Relaxed structures: In2NP

Shear strain was applied to In2NP between [1-100] and [0001]. The strain is the decrease of the right angle between them, in hundredths of a radian. Indices refer to the conventional cell of the ordered crystal (P3m1). Only the atoms relaxed in the strained cells.

In2NP (P3m1), +1.5% shear strain between [1-100] and [0001], relaxed in PBE (VASP):
{"group": "Cm", "cell": {"a": 6.718, "b": 3.879, "c": 6.443, "beta": 90.86}, "sites": [["In", "2a", 0.002, 0, 0.4709], ["In", "2a", 0.3327, 0, 0.0387], ["N", "2a", 0.3344, 0, 0.3789], ["P", "2a", 0.4976, 0.5, 0.8716]]}

In2NP (P3m1), +3% shear strain between [1-100] and [0001], relaxed in PBE (VASP):
{"group": "Cm", "cell": {"a": 6.719, "b": 3.879, "c": 6.444, "beta": 91.72}, "sites": [["In", "2a", 0.0042, 0, 0.4709], ["In", "2a", 0.332, 0, 0.0386], ["N", "2a", 0.3356, 0, 0.379], ["P", "2a", 0.4949, 0.5, 0.8714]]}

In2NP (P3m1), +4.5% shear strain between [1-100] and [0001], relaxed in PBE (VASP):
{"group": "Cm", "cell": {"a": 6.72, "b": 3.879, "c": 6.445, "beta": 92.58}, "sites": [["In", "2a", 0.0067, 0, 0.4711], ["In", "2a", 0.331, 0, 0.0386], ["N", "2a", 0.3371, 0, 0.3791], ["P", "2a", 0.4919, 0.5, 0.8712]]}
